Relaxed structures: Mg2ZrRh

One point defect at a time was put into Mg2ZrRh: Mg vacancy (next to 4 Mg and 4 Zr); Rh vacancy. The perfect cell has 32 atoms. Its lattice was held, and the atoms relaxed.

Mg2ZrRh (F-43m), relaxed in LDA (VASP):
{"group": "F-43m", "cell": {"a": 6.506}, "sites": [["Mg", "4a", 0, 0, 0], ["Mg", "4d", 0.25, 0.25, 0.75], ["Rh", "4c", 0.25, 0.25, 0.25], ["Zr", "4b", 0, 0, 0.5]]}

A neutral Mg vacancy (next to 4 Mg and 4 Zr) in Mg2ZrRh (F-43m), 32-atom cell, relaxed in r2SCAN (our DFT code):
{"group": "F-43m", "cell": {"a": 13.218}, "sites": [["Mg", "4c", 0.25, 0.25, 0.25], ["Mg", "16e", 0.1168, 0.1168, 0.6168], ["Mg", "16e", 0.1275, 0.1275, 0.1275], ["Mg", "24f", 0, 0, 0.2263], ["Rh", "4a", 0, 0, 0], ["Rh", "4b", 0, 0, 0.5], ["Rh", "24g", 0.0034, 0.25, 0.25], ["Zr", "16e", 0.1219, 0.1219, 0.3781], ["Zr", "16e", 0.1575, 0.1575, 0.8425]]}

A neutral Mg vacancy (next to 4 Mg and 4 Zr) in Mg2ZrRh (F-43m), 32-atom cell, relaxed in PBEsol (our DFT code):
{"group": "F-43m", "cell": {"a": 13.131}, "sites": [["Mg", "4c", 0.25, 0.25, 0.25], ["Mg", "16e", 0.1171, 0.1171, 0.6171], ["Mg", "16e", 0.1277, 0.1277, 0.1277], ["Mg", "24f", 0, 0, 0.2263], ["Rh", "4a", 0, 0, 0], ["Rh", "4b", 0, 0, 0.5], ["Rh", "24g", 0.0035, 0.25, 0.25], ["Zr", "16e", 0.1221, 0.1221, 0.3779], ["Zr", "16e", 0.1578, 0.1578, 0.8422]]}

A neutral Rh vacancy in Mg2ZrRh (F-43m), 32-atom cell, relaxed in r2SCAN (our DFT code):
{"group": "F-43m", "cell": {"a": 13.218}, "sites": [["Mg", "4c", 0.25, 0.25, 0.25], ["Mg", "4d", 0.25, 0.25, 0.75], ["Mg", "16e", 0.1249, 0.1249, 0.6249], ["Mg", "16e", 0.1257, 0.1257, 0.1257], ["Mg", "24f", 0, 0, 0.2555], ["Rh", "4b", 0, 0, 0.5], ["Rh", "24g", 0.001, 0.25, 0.75], ["Zr", "16e", 0.1257, 0.1257, 0.3743], ["Zr", "16e", 0.1283, 0.1283, 0.8717]]}

A neutral Rh vacancy in Mg2ZrRh (F-43m), 32-atom cell, relaxed in PBEsol (our DFT code):
{"group": "F-43m", "cell": {"a": 13.131}, "sites": [["Mg", "4c", 0.25, 0.25, 0.25], ["Mg", "4d", 0.25, 0.25, 0.75], ["Mg", "16e", 0.125, 0.125, 0.625], ["Mg", "16e", 0.1253, 0.1253, 0.1253], ["Mg", "24f", 0, 0, 0.2549], ["Rh", "4b", 0, 0, 0.5], ["Rh", "24g", 0.001, 0.25, 0.75], ["Zr", "16e", 0.1256, 0.1256, 0.3744], ["Zr", "16e", 0.1281, 0.1281, 0.8719]]}

A neutral Rh vacancy in Mg2ZrRh (F-43m), 32-atom cell, relaxed in LDA (VASP):
{"group": "F-43m", "cell": {"a": 13.011}, "sites": [["Mg", "4c", 0.25, 0.25, 0.25], ["Mg", "4d", 0.25, 0.25, 0.75], ["Mg", "16e", 0.125, 0.125, 0.625], ["Mg", "16e", 0.1253, 0.1253, 0.1253], ["Mg", "24f", 0, 0, 0.2548], ["Rh", "4b", 0, 0, 0.5], ["Rh", "24g", 0.0007, 0.25, 0.75], ["Zr", "16e", 0.1256, 0.1256, 0.3744], ["Zr", "16e", 0.128, 0.128, 0.872]]}
